Zr4InGaC2 (R-3m)

This crystal was built from Hf2GaC (R-3m) by making a 1 + 1 superlattice of Ga and In (0001) planes (on the ordered crystal's own axes), then replacing Hf by Zr.

Our DFT code relaxed the cell in r2SCAN, with our DFT code's soft PAW datasets, plane waves to 500 eV, Gaussian smearing of 0.1 eV. A copy was also relaxed with PBEsol (our DFT code) and the machine-learned potential PET-MAD-S 1.6.

Computing times, on virtual CPUs of a shared AMD EPYC server
Method | k-points | One run
r2SCAN (our DFT code) | 13×13×13 | 2.9 min on 1 CPU
r2SCAN (VASP) | 13×13×13 | not given
PBEsol (our DFT code) | 13×13×13 | 1.7 min on 1 CPU
r2SCAN+SOC (our DFT code) | 13×13×13 | 1.7 min on 4 CPUs
HSE06 (our DFT code) | 11×11×11 | 52 s on 16 CPUs
PET-MAD-S 1.6 | n/a | under 1 s on 1 CPU
One run is the wall time to compute the 8-atom cell from scratch, at fixed geometry with those k-points, plus any analysis of its bands, orbitals and charges, which differs between methods.

The formation energy's elemental references include diamond-cubic C. The density of states is a broadened average over interpolated bands, and can be 20% or more from the value at the Fermi level itself.

The crystal is trigonal (R-3m). Its primitive cell in extended XYZ format, in Å:
8
Lattice="3.3458 0 0 -1.6729 2.8976 0 -1.6729 -0.9659 14.5261" pbc="T T T"
C 0 1.932 3.754
C 0 0 10.773
In 0 0 0
Ga -1.673 0.966 7.263
Zr 0 0 5.023
Zr -1.673 0.966 12.015
Zr 1.673 0.966 2.511
Zr 0 1.932 9.503

Property | Method and value
Formation energy (eV/atom) | r2SCAN gives −0.849, PBEsol gives −0.781, PET-MAD-S 1.6 gives −0.851
Volume per atom (Å³) | r2SCAN gives 17.60, PBEsol gives 17.15, PET-MAD-S 1.6 gives 17.73
Bulk modulus (GPa) | PBEsol gives 131, PET-MAD-S 1.6 gives 115
Density of states at E_F (states/eV per atom) | r2SCAN gives 0.29, PBEsol gives 0.34
Shear modulus (GPa) | PBEsol gives 81, PET-MAD-S 1.6 gives 73

It has no band gap in r2SCAN, and the states at the Fermi level are mainly Zr d. It has none in HSE06 either.

At 0 K, PBEsol finds no imaginary vibration at the zone centre, though PET-MAD-S 1.6 finds it unstable, with imaginary vibration in a supercell of 32 atoms (down to 34i cm⁻¹).